Relaxed structures: ZrSiO4

In ZrSiO4, one Si atom in 4 was replaced by Li or Cu. All runs used one cell of 24 atoms, in which the atoms and the lattice relaxed.

Li substituting for Si in ZrSiO4 (I41/a), 1 in 4, spin-polarized, relaxed in r2SCAN (VASP):
24
Lattice="-2.4098 -2.429 5.2569 2.4098 2.429 5.2569 -4.7762 4.8145 0" pbc="T T T"
O -1.114 1.645 0.833
O -3.53 3.118 0.817
Li -2.399 -0.011 2.637
Si -2.377 4.825 2.635
O -1.572 1.456 3.546
O -3.081 3.571 3.46
O 0.615 1.161 4.381
O -3.98 1.256 4.444
O -5.594 3.537 4.444
O -0.593 3.675 4.381
Si -4.69 0.015 5.249
Si -0.108 -0.037 5.249
Zr -2.374 2.495 5.296
Zr -2.381 7.156 5.296
O -1.274 0.762 6.09
O -3.634 4.104 6.074
O 1.44 1.594 6.996
O -1.419 3.242 6.996
O -3.554 1.678 7.055
O -6.02 3.115 7.055
Zr -2.399 -0.011 7.841
Zr -2.377 4.825 7.871
O -4.084 3.651 8.717
O -0.816 0.952 8.803

Li substituting for Si in ZrSiO4 (I41/a), 1 in 4, spin-polarized, relaxed in PBEsol (Quantum ESPRESSO):
24
Lattice="-2.4078 -2.4113 5.2127 2.4078 2.4113 5.2127 -4.8057 4.8128 0" pbc="T T T"
O -1.116 1.629 0.822
O -3.539 3.131 0.838
Li -2.405 -0.002 2.624
Zr 0.002 2.409 2.612
O -3.13 3.575 3.436
O -1.572 1.456 3.519
O 0.688 1.163 4.374
O -4.009 1.26 4.386
O -5.608 3.548 4.386
O -0.683 3.655 4.374
Si -4.708 0.016 5.211
Si -0.102 -0.021 5.211
Zr -2.386 2.469 5.215
Zr -2.415 7.161 5.215
O -1.287 0.778 6.035
O -3.67 4.088 6.051
O 1.446 1.575 6.916
O -1.441 3.243 6.916
O -3.564 1.668 6.987
O -6.053 3.14 6.987
Si -4.808 2.404 7.811
Zr -2.4 4.815 7.8
O -4.078 3.644 8.649
O -0.831 0.95 8.732

Cu substituting for Si in ZrSiO4 (I41/a), 1 in 4, spin-polarized, relaxed in r2SCAN (VASP):
24
Lattice="-2.4049 -2.4566 5.241 2.4049 2.4566 5.241 -4.6824 4.7856 0" pbc="T T T"
O -1.096 1.622 0.768
O -3.527 3.124 0.807
Si -2.309 4.817 2.643
Cu -2.373 -0.032 3.001
O -1.542 1.479 3.416
O -3.106 3.595 3.448
O -3.893 1.11 4.384
O 0.761 1.23 4.422
O -5.535 3.612 4.384
O -0.698 3.619 4.422
Si -0.017 0.021 5.219
Zr -2.298 2.455 5.264
Zr -2.321 7.18 5.264
O -1.245 0.77 6.009
O -3.496 4.055 6.048
O -3.524 1.621 7.009
O 1.315 1.637 7.042
O -5.905 3.101 7.009
O -1.251 3.213 7.042
Zr -2.373 -0.032 7.769
Zr -2.309 4.817 7.853
O -0.799 0.913 8.657
O -3.918 3.583 8.689
Si -2.324 2.371 10.46

Cu substituting for Si in ZrSiO4 (I41/a), 1 in 4, spin-polarized, relaxed in PBEsol (Quantum ESPRESSO):
24
Lattice="-2.4056 -2.4486 5.2053 2.4056 2.4486 5.2053 -4.6867 4.773 0" pbc="T T T"
O -1.091 1.611 0.767
O -3.53 3.119 0.816
Si -2.312 4.804 2.632
Cu -2.374 -0.031 2.982
O -1.55 1.48 3.39
O -3.117 3.58 3.44
O -3.894 1.122 4.353
O 0.766 1.229 4.374
O -5.542 3.589 4.353
O -0.704 3.606 4.374
Si -0.019 0.02 5.183
Zr -2.304 2.451 5.232
Zr -2.32 7.157 5.232
O -1.252 0.775 5.972
O -3.5 4.04 6.021
O -3.527 1.608 6.954
O 1.331 1.629 6.982
O -5.909 3.103 6.954
O -1.269 3.206 6.982
Zr -2.374 -0.031 7.721
Zr -2.312 4.804 7.793
O -0.793 0.907 8.595
O -3.913 3.579 8.645
Si -2.325 2.366 10.388
